Relaxed structures: In3GaPAs3

One point defect at a time was put into In3GaPAs3: Ga-on-In antisite (next to 3 As and 1 P); In vacancy (next to 4 As); P-on-In antisite (next to 4 As). The perfect cell has 32 atoms. Its lattice was held, and the atoms relaxed.

In3GaPAs3 (Pmm2), relaxed in PBEsol (VASP):
{"group": "Pmm2", "cell": {"a": 4.176, "b": 8.421, "c": 5.923}, "sites": [["As", "1b", 0, 0.5, 0.0113], ["As", "2h", 0.5, 0.2343, 0.5112], ["Ga", "1c", 0.5, 0, 0.7589], ["In", "1d", 0.5, 0.5, 0.7462], ["In", "2g", 0, 0.2349, 0.2446], ["P", "1a", 0, 0, 0.972]]}

A neutral Ga-on-In antisite (next to 3 As and 1 P) in In3GaPAs3 (Pmm2), 32-atom cell, relaxed in PBEsol (VASP):
32
Lattice="-8.3525 0 -5.9226 8.3525 0 -5.9226 0 -8.421 -5.9226" pbc="T T T"
As -2.082 -6.464 -14.89
As 2.082 -6.464 -14.89
In -4.173 -6.446 -13.294
In 0 -6.404 -13.299
In 4.173 -6.446 -13.294
As 0 -4.095 -11.999
P 0 -0.109 -11.763
P 0 -8.4 -11.684
In -2.067 -4.191 -10.375
In 2.067 -4.191 -10.375
In -6.286 -4.192 -10.31
In 6.286 -4.192 -10.31
As -2.084 -6.429 -8.96
As 2.084 -6.429 -8.96
As -2.104 -1.977 -8.945
As 2.104 -1.977 -8.945
In 0 -6.471 -7.373
In -4.207 -1.988 -7.369
In 0 -1.976 -7.37
In 4.207 -1.988 -7.369
As -4.159 -4.211 -5.971
As 0 -4.224 -5.99
As 4.159 -4.211 -5.971
P -4.161 -0.013 -5.748
P 4.161 -0.013 -5.748
Ga -6.271 -0.029 -4.523
Ga -2.067 -0.009 -4.467
Ga 2.067 -0.009 -4.467
Ga 6.271 -0.029 -4.523
As -1.98 -1.966 -2.943
As 1.98 -1.966 -2.943
Ga 0 -1.966 -1.449

A neutral In vacancy (next to 4 As) in In3GaPAs3 (Pmm2), 32-atom cell, relaxed in PBEsol (VASP):
{"group": "Fmm2", "cell": {"a": 16.705, "b": 16.842, "c": 11.845}, "sites": [["As", "8c", 0, 0.1158, 0.601], ["As", "8c", 0, 0.1345, 0.1182], ["As", "8d", 0.097, 0, 0.3897], ["As", "8d", 0.13, 0, 0.8679], ["As", "16e", 0.2496, 0.1317, 0.6219], ["Ga", "8b", 0.25, 0.25, 0.4951], ["Ga", "8c", 0, 0.2438, 0.4989], ["In", "4a", 0, 0, 0.9996], ["In", "8d", 0.2393, 0, 0.4995], ["In", "16e", 0.1181, 0.1334, 0.7473], ["In", "16e", 0.1231, 0.1255, 0.2578], ["P", "16e", 0.1241, 0.249, 0.3875]]}

A neutral P-on-In antisite (next to 4 As) in In3GaPAs3 (Pmm2), 32-atom cell, relaxed in PBEsol (VASP):
{"group": "Fmm2", "cell": {"a": 16.705, "b": 16.842, "c": 11.845}, "sites": [["As", "8c", 0, 0.1315, 0.1182], ["As", "8c", 0, 0.1328, 0.6122], ["As", "8d", 0.1151, 0, 0.3773], ["As", "8d", 0.1274, 0, 0.868], ["As", "16e", 0.2488, 0.1325, 0.1213], ["Ga", "8b", 0.25, 0.25, 0.4963], ["Ga", "8c", 0, 0.2481, 0.9948], ["In", "4a", 0, 0, 0.9988], ["In", "8d", 0.2472, 0, 0.5032], ["In", "16e", 0.1226, 0.1326, 0.2547], ["In", "16e", 0.1238, 0.1324, 0.7497], ["P", "4a", 0, 0, 0.5032], ["P", "16e", 0.1249, 0.2489, 0.8888]]}
